NaCaVF6 (P-31c)

The starting structure is that of LiCaNiF6 (P-31c), with Ni replaced by V, and Li replaced by Na.

Method
VASP relaxed the atoms and the lattice in PBE+U, with PBE PAW potentials (F, Na_pv, Ca_pv, V_pv), a 520 eV cutoff, Gaussian smearing of 0.05 eV, U = 3.25 eV on V d and 5×5×3 k-points along the computed cell's own vectors. r2SCAN was run once at that geometry, with no U, from the same starting spins. The spins are collinear and spin–orbit coupling is left out, so no moment has an orbital part. An atom's moment is the part within a sphere round it, so the atoms' moments needn't add up to the cell's. In a test, such moments on V to Ni lay typically 0.2 to 0.4 μB from measured ordered moments. In a test, a search of spin orders like the one below ended with antiparallel spins for three in four known antiferromagnets, and with parallel ones for seven in eight ferromagnets.

Computing times, on virtual CPUs of a shared server
Method | k-points | Work | Runs | Total CPU time
PBE+U (VASP) | 5×5×3 | 1 cell of 18 atoms, relaxed | 3 | 35 min
r2SCAN (VASP) | 5×5×3 | 1 cell of 18 atoms, fixed geometry | 1 | 37 min
A total includes any relaxation, mostly from another method's geometry, and further runs for band edges, spin states, other properties or references, whose cells and meshes can differ.

The PBE+U formation energy is against the pure elements, each relaxed by the same method but with no U on V. It includes the fitted corrections of Wang et al. (2021) that the Materials Project uses: −0.462 eV for each F and −1.700 eV for each V. In a test on known compounds, such values lay typically 0.05 eV per atom from measured enthalpies, and over 0.18 in one case of ten. It doesn't show whether the crystal is stable against other compounds.

Structure
The crystal is trigonal, P-31c (No. 163), with a = 5.538 Å, c = 9.642 Å. These and the sites are of the conventional cell, and the computed one has 18 atoms.

Element | Site | Position | Spin moment in PBE+U (μB) | Spin moment in r2SCAN (μB)
F | 12i | 0.3647, 0.0428, 0.1343 | 0.00 | 0.01
Na | 2c | 1/3, 2/3, 1/4 | 0.00 | 0.00
Ca | 2b | 0, 0, 0 | 0.00 | 0.00
V | 2d | 2/3, 1/3, 1/4 | 1.89 | 1.85

Results
Net spin moment of the 18-atom cell: PBE+U gives 4.00 μB, r2SCAN gives 4.00 μB
Formation energy: PBE+U gives −3.546 eV/atom
Volume: PBE+U gives 14.23 Å³ per atom

In PBE+U the state given has parallel spins, and a gap at the computed k-points. Its spins started with sizes of 3 μB on V. The crystal was first relaxed from a start with parallel spins, and one other pattern of signs was then tried at that geometry. The first state is the one given. The other had antiparallel spins that cancel, and lay within 1 meV per atom of V of it, above or below. So small a difference leaves the true order open. The relaxation kept the symmetry of the atoms and their starting spins. Any distortions of under 0.02 Å were then averaged out.